In5Ga3Se5S3 (Cm)

The starting structure is that of InSe (P6_3/mmc), with 3/8 of the Se replaced by S and 3/8 of the In replaced by Ga in one ordered arrangement.

Method
The geometry is from r2SCAN+D3(BJ) (VASP, 450 eV cutoff) under symmetry constraints. Values from rev-vdW-DF2 (VASP) and the machine-learned potential PET-OMat-S+D3(BJ) follow a separate relaxation.

Computing times, on virtual CPUs of a shared Intel Xeon server
Method | k-points | One run
r2SCAN+D3(BJ) (VASP) | 6×4×6 | not given
r2SCAN+D3(BJ) (GPAW) | 6×4×6 | 44 min on 8 CPUs
rev-vdW-DF2 (VASP) | 6×4×6 | not given
r2SCAN+rVV10 (VASP) | 6×4×6 | not given
HSEsol (VASP) | 4×2×4 | not given
PET-OMat-S+D3(BJ) | n/a | under 1 s on 1 CPU
One run is the wall time to compute the 16-atom cell from scratch, at fixed geometry with those k-points, plus any analysis of its bands, orbitals and charges, which differs between methods.

The formation energy's elemental references include the S8 molecule.

Structure
The crystal is monoclinic (Cm). Its primitive cell in extended XYZ format, in Å:
16
Lattice="0 3.8539 0 -1.2883 0 6.5496 15.526 -1.927 6.5883" pbc="T T T"
S 8.921 0 6.393
S 0.389 1.927 5.812
S 12.946 1.927 10.592
Ga 12.406 1.927 8.265
Ga 3.896 1.927 8.675
Ga 11.8 0 11.471
Se 5.535 1.927 6.863
Se 13.713 0 7.356
Se 8.094 1.927 9.653
Se 1.018 0 2.434
Se 6.062 0 3.399
In 4.435 0 5.47
In 9.849 1.927 7.713
In 1.726 0 4.935
In 9.225 0 11.005
In 2.599 1.927 1.618

Properties
Property | Method and value
Formation energy (eV/atom) | r2SCAN+D3(BJ) gives −0.679, rev-vdW-DF2 gives −0.538, PET-OMat-S+D3(BJ) gives −0.539
Bulk modulus (GPa) | PET-OMat-S+D3(BJ) gives 29

Stability
At 0 K, PET-OMat-S+D3(BJ) finds no imaginary vibration in a supercell of 64 atoms.